Trigonal SrIn2SnO6 from first principles

SrIn2SnO6 was built from CaIn2SnO6 (R3) by replacing Ca by Sr.

Method
The geometry is from r2SCAN (our DFT code, 500 eV cutoff) under symmetry constraints. Single-point runs followed with the hybrid HSE06 (our DFT code). Values from PBEsol (our DFT code) and the machine-learned potential SevenNet-l3i5 follow a separate relaxation.

Computing times, on virtual CPUs of a shared AMD EPYC server
Method | k-points | One run
r2SCAN (our DFT code) | 6×6×6 | 66 s on 1 CPU
PBEsol (our DFT code) | 6×6×6 | 43 s on 1 CPU
r2SCAN+D3(BJ) (our DFT code) | 6×6×6 | 47 s on 1 CPU
v2-sregTM (VASP) | 6×6×6 | not given
HSE06 (our DFT code) | 3×3×3 | 40 s on 1 CPU
HISS (our DFT code) | 3×3×3 | 48 s on 1 CPU
HSE06+BSE (VASP) | 6×6×6 | not given
SevenNet-l3i5 | n/a | under 1 s on 1 CPU
One run is the wall time to compute the 10-atom cell from scratch, at fixed geometry with those k-points, plus any analysis of its bands, orbitals and charges, which differs between methods. The time of a method with +BSE in its name includes its semilocal bands and screening, but not the run whose gap it borrows.

Properties
Property | r2SCAN | HSE06 | PBEsol | SevenNet-l3i5
Band gap (eV) | 2.06 | 3.02 | 1.42 | n/a
Formation energy (eV/atom) | −2.093 | n/a | −1.924 | −1.851
Volume per atom (Å³) | 13.58 | n/a | 13.56 | 14.19
Mean static permittivity | 11.8 | n/a | 12.7 | n/a
Bulk modulus (GPa) | n/a | n/a | 140 | 127
Harmonic-mean electron mass (m_e) | 0.248 | n/a | 0.223 | n/a
Mean electronic permittivity | 4.11 | n/a | 4.64 | n/a
Shear modulus (GPa) | n/a | n/a | 53 | 49

In r2SCAN the gap is indirect; the valence edge is mainly O p. The hybrid HISS in our DFT code disagrees on the band gap, giving 3.95 eV. Excitons were added by the Bethe-Salpeter equation (HSE06+BSE, in VASP), on r2SCAN bands moved rigidly to the gap of HSE06. The equation's k-mesh and limited bands can put its refractive index 5% off, or 10% near the absorption edge. HSE06's gap is often 1 to 3 eV too narrow in a wide-gap crystal, and about 1 eV in a thin film, which puts the excitons too low by as much, and an index up to 15% too high. In HSE06+BSE, the mean refractive index at 589 nm is 2.13.

Stability
At 0 K, r2SCAN finds no imaginary vibration at the zone centre.

Structure
data_SrIn2SnO6
_symmetry_space_group_name_H-M 'R3'
_symmetry_Int_Tables_number 146
_cell_length_a 5.619
_cell_length_b 5.619
_cell_length_c 14.901
_cell_angle_alpha 90
_cell_angle_beta 90
_cell_angle_gamma 120
loop_
_atom_site_label
_atom_site_fract_x
_atom_site_fract_y
_atom_site_fract_z
O1 0.0058 0.326 0.1193
O2 0.2781 0.3687 0.2764
Sr1 0 0 0.9888
In1 0 0 0.2114
In2 0 0 0.7203
Sn1 0 0 0.5138

Sr has 6 O at 2.39 to 2.66 Å; In has 6 O at 2.11 to 2.28 Å; Sn has 6 O at 2.09 to 2.10 Å.